Computed properties of Ba3ZnTaNbO9 (P3m1)

This crystal was modelled from Sr3ZnTa2O9 (P-3m1) by replacing 50% of the Ta by Nb in an ordered pattern, then replacing Sr by Ba.

Structure relaxed by HSE06 in the program VASP. Relaxed separately: r2SCAN (VASP), the machine-learned potential MACE-MPA-0 and PBEsol (VASP).

Computing times, on virtual CPUs of a shared AMD EPYC server
Method | k-points | One run
HSE06 (VASP) | 2×2×2 | 5.7 min on 6 CPUs
PBEsol (VASP) | 5×5×4 | 4 min on 1 CPU
r2SCAN (VASP) | 5×5×4 | 8.3 min on 2 CPUs
mTASK (VASP) | 5×5×4 | 6.9 min on 2 CPUs
DD-PBE0 (VASP) | 3×3×2 | 4.7 min on 16 CPUs
G0W0@r2SCAN (VASP) | 3×3×2 | 11 min on 16 CPUs
evGW0@r2SCAN (VASP) | 2×2×2 | 8.4 min on 12 CPUs
MACE-MPA-0 | n/a | under 1 s on 1 CPU
One run is the wall time to compute the 15-atom cell from scratch, at fixed geometry with those k-points, plus any analysis of its bands, orbitals and charges, which differs between methods. One run of DD-PBE0 (VASP) leaves out the run for its permittivity. Semilocal runs correct the energies, forces and stresses of HSE06 (VASP) for a coarse k-mesh, and a single run's time leaves them out.

The HSE06 k-mesh is coarse, which can put its gap about 0.1 eV off.

The crystal is trigonal, P3m1 (No. 156), with a = 5.777 Å, c = 7.107 Å. Its sites are O 3d (0.5004, 0.0009, 0.001), 3d (0.1732, 0.3464, 0.679), 3d (0.3455, 0.1728, 0.324); Zn 1a (0, 0, 0.496); Ba 1a (0, 0, 0.001), 1b (1/3, 2/3, 0.335), 1c (2/3, 1/3, 0.661); Nb 1b (1/3, 2/3, 0.822); Ta 1c (2/3, 1/3, 0.174). Ta has 6 O at 1.93 to 2.07 Å; Nb has 6 O at 1.90 to 2.10 Å; Zn has 6 O at 2.12 to 2.16 Å.

Property | HSE06 | r2SCAN | MACE-MPA-0 | PBEsol
Band gap (eV) | 4.69 | 3.59 | n/a | 3.12
Formation energy (eV/atom) | −2.928 | −3.106 | −2.888 | −2.912
Volume per atom (Å³) | 13.70 | 13.78 | 14.29 | 13.53
Bulk modulus (GPa) | n/a | n/a | 129 | n/a
Harmonic-mean electron mass (m_e) | n/a | 0.950 | n/a | 0.867

In HSE06 the gap is indirect; the valence edge is mainly O p; the conduction edge is mainly Nb d and Ta d. The self-consistent evGW0@r2SCAN in the program VASP gives a band gap of 5.06 eV.

At 0 K, MACE-MPA-0 finds no imaginary vibration in a supercell of 60 atoms.